Relaxed structures: Cr6MnFe

In Cr6MnFe, one Fe atom in 4 was replaced by Ni or Pt. All runs used one cell of 32 atoms, in which the atoms and the lattice relaxed.

Cr6MnFe (P4/mmm), spin-polarized, relaxed in r2SCAN (doubtful):
{"group": "P4/mmm", "cell": {"a": 4.171, "c": 5.894}, "sites": [["Cr", "1a", 0, 0, 0], ["Cr", "1d", 0.5, 0.5, 0.5], ["Cr", "4i", 0, 0.5, 0.2471], ["Fe", "1c", 0.5, 0.5, 0], ["Mn", "1b", 0, 0, 0.5]]}

Cr6MnFe (P4/mmm), spin-polarized, relaxed in PBEsol (doubtful):
{"group": "P4/mmm", "cell": {"a": 3.964, "c": 5.605}, "sites": [["Cr", "1a", 0, 0, 0], ["Cr", "1d", 0.5, 0.5, 0.5], ["Cr", "4i", 0, 0.5, 0.2523], ["Fe", "1c", 0.5, 0.5, 0], ["Mn", "1b", 0, 0, 0.5]]}

Ni substituting for Fe in Cr6MnFe (P4/mmm), 1 in 4, spin-polarized, relaxed in r2SCAN (doubtful):
{"group": "I4/mmm", "cell": {"a": 8.357, "c": 11.814}, "sites": [["Cr", "4d", 0, 0.5, 0.25], ["Cr", "4e", 0, 0, 0.2503], ["Cr", "8h", 0.2499, 0.2499, 0.5], ["Cr", "16n", 0, 0.2493, 0.1232], ["Cr", "16n", 0, 0.2524, 0.3754], ["Fe", "2a", 0, 0, 0], ["Fe", "4c", 0, 0.5, 0], ["Mn", "8f", 0.25, 0.25, 0.25], ["Ni", "2b", 0, 0, 0.5]]}

Ni substituting for Fe in Cr6MnFe (P4/mmm), 1 in 4, spin-polarized, relaxed in PBEsol (doubtful):
{"group": "I4/mmm", "cell": {"a": 7.929, "c": 11.223}, "sites": [["Cr", "4d", 0, 0.5, 0.25], ["Cr", "4e", 0, 0, 0.2484], ["Cr", "8h", 0.248, 0.248, 0], ["Cr", "16n", 0, 0.2491, 0.3745], ["Cr", "16n", 0, 0.253, 0.128], ["Fe", "2b", 0, 0, 0.5], ["Fe", "4c", 0, 0.5, 0], ["Mn", "8f", 0.25, 0.25, 0.25], ["Ni", "2a", 0, 0, 0]]}

Pt substituting for Fe in Cr6MnFe (P4/mmm), 1 in 4, spin-polarized, relaxed in r2SCAN (doubtful):
{"group": "I4/mmm", "cell": {"a": 8.412, "c": 11.892}, "sites": [["Cr", "4d", 0, 0.5, 0.25], ["Cr", "4e", 0, 0, 0.2503], ["Cr", "8h", 0.2498, 0.2498, 0.5], ["Cr", "16n", 0, 0.2487, 0.1228], ["Cr", "16n", 0, 0.2581, 0.3727], ["Fe", "2a", 0, 0, 0], ["Fe", "4c", 0, 0.5, 0], ["Mn", "8f", 0.25, 0.25, 0.25], ["Pt", "2b", 0, 0, 0.5]]}

Pt substituting for Fe in Cr6MnFe (P4/mmm), 1 in 4, spin-polarized, relaxed in PBEsol (doubtful):
{"group": "I4/mmm", "cell": {"a": 7.966, "c": 11.303}, "sites": [["Cr", "4d", 0, 0.5, 0.25], ["Cr", "4e", 0, 0, 0.25], ["Cr", "8h", 0.249, 0.249, 0], ["Cr", "16n", 0, 0.2483, 0.3756], ["Cr", "16n", 0, 0.2589, 0.132], ["Fe", "2b", 0, 0, 0.5], ["Fe", "4c", 0, 0.5, 0], ["Mn", "8f", 0.25, 0.25, 0.25], ["Pt", "2a", 0, 0, 0]]}
